Crystal record: W2RuIr4Cu (P3m1)

The starting structure is that of RuIr (P-6m2), with 1/2 of the Ru replaced by W and 1/4 of the Ru replaced by Cu in one ordered arrangement.

Method
Structure relaxed by r2SCAN in a DFT program. Also run on that structure: the hybrid HSE06. Relaxed separately: PBEsol and the machine-learned potential MACE-MPA-0.

Computing times, on virtual CPUs of a shared AMD EPYC server
Method | k-points | One run
r2SCAN | 16×16×2 | 1.7 min on 1 CPU
PBEsol | 16×16×2 | 62 s on 1 CPU
r2SCAN+SOC | 16×16×2 | 1.9 min on 2 CPUs
HSE06 | 15×15×2 | 67 s on 8 CPUs
MACE-MPA-0 | n/a | under 1 s on 1 CPU
One run is the wall time to compute the 8-atom cell from scratch, at fixed geometry with those k-points, plus any analysis of its bands, orbitals and charges, which differs between methods.

HSE06 tends to make a metal's bands too wide and its moments too large, so a GGA is often nearer to measurement. The density of states is a broadened average over interpolated bands, and can be 20% or more from the value at the Fermi level itself.

Structure
The crystal is trigonal (P3m1). Its primitive cell in POSCAR format:
W2RuIr4Cu
1.0
2.7472 0 0
-1.3736 2.3792 0
0 0 17.4603
Cu Ru W Ir
1 1 2 4
Direct
0 0 0.4975
0 0 0.2551
0 0 0.0033
0 0 0.7444
0.3333 0.6667 0.1282
0.3333 0.6667 0.3763
0.3333 0.6667 0.6214
0.3333 0.6667 0.8737

Stability
At 0 K, PBEsol finds no imaginary vibration at the zone centre.

Properties
Property | Method and value
Formation energy (eV/atom) | r2SCAN gives −0.079, PBEsol gives −0.085, MACE-MPA-0 gives −0.068
Volume per atom (Å³) | r2SCAN gives 14.27, PBEsol gives 14.10, MACE-MPA-0 gives 14.48
Bulk modulus (GPa) | PBEsol gives 322, MACE-MPA-0 gives 307
Density of states at E_F (states/eV per atom) | r2SCAN gives 0.71, HSE06 gives 0.55, PBEsol gives 0.73
Shear modulus (GPa) | PBEsol gives 160, MACE-MPA-0 gives 126
Debye temperature from elasticity (K) | PBEsol gives 397, MACE-MPA-0 gives 355
Highest phonon at Γ (cm⁻¹) | PBEsol gives 235, MACE-MPA-0 gives 208

It has no band gap in r2SCAN, and the states at the Fermi level are mainly Ir d and Ru d. It has none in HSE06 either.